In5Sn (C2)

This crystal was derived from Ag5Sn (C2) by replacing Ag by In.

The DFT code relaxed the cell in PBEsol, with the DFT code's soft PAW datasets, plane waves to 420 eV, Gaussian smearing of 0.1 eV. A copy was also relaxed with the machine-learned potential MACE-MPA-0.

Computing times, on virtual CPUs of a shared AMD EPYC server
Method | k-points | One run
PBEsol | 9×9×8 | 3.1 min on 1 CPU
HSE06 | 7×7×7 | 66 s on 8 CPUs
MACE-MPA-0 | n/a | under 1 s on 1 CPU
One run is the wall time to compute the 6-atom cell from scratch, at fixed geometry with those k-points, plus any analysis of its bands, orbitals and charges, which differs between methods.

The plasma energy is the unscreened one, from the bands' slopes on the Fermi surface, which was sampled on a fine grid of its own, and not on the k-mesh. It is not the plasmon's energy, which is shifted by transitions between bands. Among metals that have been measured, Drude fits to optical data mostly come within 10% of such values for simple and noble metals. They are up to about 40% lower for transition metals and their compounds, and lower still for strongly correlated ones. The mean over directions is a root mean square. The product ρλ of resistivity and mean free path follows from the Fermi surface alone, which was sampled on a fine grid of its own, and not on the k-mesh. It assumes one mean free path λ for all electrons, and gives neither ρ nor λ by itself. The smaller it is, the less resistivity a thin film's or wire's surfaces add. As a guide to real films it is rough: among metals that have been measured, fits to resistivity against thickness match it for some, and are larger for most, at times tenfold. The mean over directions is a harmonic one.

Method | Formation energy (eV/atom) | Volume per atom (Å³) | Drude plasma energy (mean over directions), in eV | Resistivity times mean free path, ρλ (mean over directions), in 10⁻¹⁶ Ω m²
PBEsol | 0.008 | 25.83 | 8.95 | 8.1
MACE-MPA-0 | 0.012 | 27.43 | n/a | n/a

It has no band gap in PBEsol, and the states at the Fermi level are mainly In p and In s. It has none in HSE06 either. r2SCAN in a DFT program has no result, as it relaxes the crystal to another structure.

At 0 K, PBEsol finds almost no stiffness against one strain.

The crystal is monoclinic, C2 (No. 5), with a = 10.023 Å, b = 5.709 Å, c = 6.411 Å, β = 122.3°. Its sites are In 2a (0, 0.003, 0), 4c (0.3341, 0.004, 0.001), 4c (0.3314, 0.169, 0.495); Sn 2b (0, 0.169, 1/2).